Computed properties of CsTlF2 (Amm2)

CsTlF2 was modelled from TlF (Pbcm) by relaxing it anew from a structure of space group Cmcm, then making a 1 + 1 superlattice of Tl and Rb (010) planes, then replacing Rb by Cs.

VASP relaxed the cell in HSE06, with PBE PAW potentials (F, Cs_sv, Tl_d), a 520 eV cutoff, Gaussian smearing of 0.02 eV, 25% exact exchange screened at 0.2 1/Å, and energies, forces and stresses corrected to twice the k-points along each axis by r2SCAN's change. A copy was also relaxed with r2SCAN (VASP).

Computing times, on virtual CPUs of a shared Intel Xeon server
Method | k-points | One run
HSE06 (VASP) | 4×4×4 | not given
r2SCAN (VASP) | 8×7×8 | not given
SCAN (GPAW) | 8×7×8 | 6.5 min on 2 CPUs
TASK (VASP) | 8×7×8 | not given
DD-r2SCANH (VASP) | 4×4×4 | not given
One run is the wall time to compute the 4-atom cell from scratch, at fixed geometry with those k-points, plus any analysis of its bands, orbitals and charges, which differs between methods. One run of DD-r2SCANH (VASP) leaves out the run for its permittivity. Semilocal runs correct the energies, forces and stresses of HSE06 (VASP) for a coarse k-mesh, and a single run's time leaves them out.

A machine-learned potential finds that this structure, once disturbed, distorts and gains at least 41 meV per atom. Spin-orbit coupling is left out of the properties listed below, though the crystal holds Tl. The HSE06 k-mesh is coarse, which can put its gap about 0.05 eV off.

data_CsTlF2
_symmetry_space_group_name_H-M 'Amm2'
_symmetry_Int_Tables_number 38
_cell_length_a 4.072
_cell_length_b 3.977
_cell_length_c 13.278
_cell_angle_alpha 90
_cell_angle_beta 90
_cell_angle_gamma 90
loop_
_atom_site_label
_atom_site_fract_x
_atom_site_fract_y
_atom_site_fract_z
F1 0.5 0 0.6583
F2 0 0 0.3232
Cs1 0.5 0 0.8761
Tl1 0 0 0.1423

At 0 K, PBEsol in the program VASP finds it unstable, with imaginary vibration at the zone centre (down to 71i cm⁻¹).

Property | Method and value
Band gap (eV) | HSE06 gives 4.33, r2SCAN gives 3.52
Formation energy (eV/atom) | HSE06 gives −2.201, r2SCAN gives −2.339
Volume per atom (Å³) | HSE06 gives 26.88, r2SCAN gives 25.41
Harmonic-mean electron mass (m_e) | r2SCAN gives 0.512

In HSE06 the valence edge is mainly F p and Tl s; the conduction edge is mainly Tl p. The hybrid DD-r2SCANH in the program VASP disagrees on the band gap, giving 5.90 eV. LDA in the program GPAW disagrees on the volume per atom, giving 22.88 Å³.